Relaxed structures: Mg3Zn2CdTe6

In Mg3Zn2CdTe6, every Te atom was replaced by O or Se. Each began in the structure of Mg3Zn2CdTe6, and the atoms and the lattice relaxed within its symmetry.

Mg3Zn2CdTe6 (P31m), relaxed in PBEsol+U:
{"group": "P31m", "cell": {"a": 7.725, "c": 7.345}, "sites": [["Cd", "1a", 0, 0, 0.5003], ["Mg", "3c", 0, 0.6615, 0.9993], ["Te", "1a", 0, 0, 0.1171], ["Te", "2b", "1/3", "2/3", 0.1403], ["Te", "3c", 0, 0.6503, 0.6184], ["Zn", "2b", "1/3", "2/3", 0.4995]]}

Mg3Zn2CdTe6 (P31m), relaxed in r2SCAN+D4:
{"group": "P31m", "cell": {"a": 7.745, "c": 7.353}, "sites": [["Cd", "1a", 0, 0, 0.5003], ["Mg", "3c", 0, 0.6613, 0.9998], ["Te", "1a", 0, 0, 0.1147], ["Te", "2b", "1/3", "2/3", 0.1393], ["Te", "3c", 0, 0.649, 0.6195], ["Zn", "2b", "1/3", "2/3", 0.4992]]}

Mg3Zn2CdO6 (P31m), relaxed in PBEsol+U:
{"group": "P31m", "cell": {"a": 5.756, "c": 5.231}, "sites": [["Cd", "1a", 0, 0, 0.4901], ["Mg", "3c", 0, 0.3401, 0.9918], ["O", "1a", 0, 0, 0.9153], ["O", "2b", "1/3", "2/3", 0.879], ["O", "3c", 0, 0.3617, 0.3701], ["Zn", "2b", "1/3", "2/3", 0.5004]]}

Mg3Zn2CdSe6 (P31m), relaxed in PBEsol+U:
{"group": "P31m", "cell": {"a": 7.185, "c": 6.76}, "sites": [["Cd", "1a", 0, 0, 0.5016], ["Mg", "3c", 0, 0.6613, 0.0018], ["Se", "1a", 0, 0, 0.1112], ["Se", "2b", "1/3", "2/3", 0.1371], ["Se", "3c", 0, 0.6478, 0.6199], ["Zn", "2b", "1/3", "2/3", 0.499]]}

Mg3Zn2CdSe6 (P31m), relaxed in r2SCAN+D4:
{"group": "P31m", "cell": {"a": 7.187, "c": 6.756}, "sites": [["Cd", "1a", 0, 0, 0.5017], ["Mg", "3c", 0, 0.6611, 0.0021], ["Se", "1a", 0, 0, 0.1087], ["Se", "2b", "1/3", "2/3", 0.1363], ["Se", "3c", 0, 0.6463, 0.621], ["Zn", "2b", "1/3", "2/3", 0.4988]]}
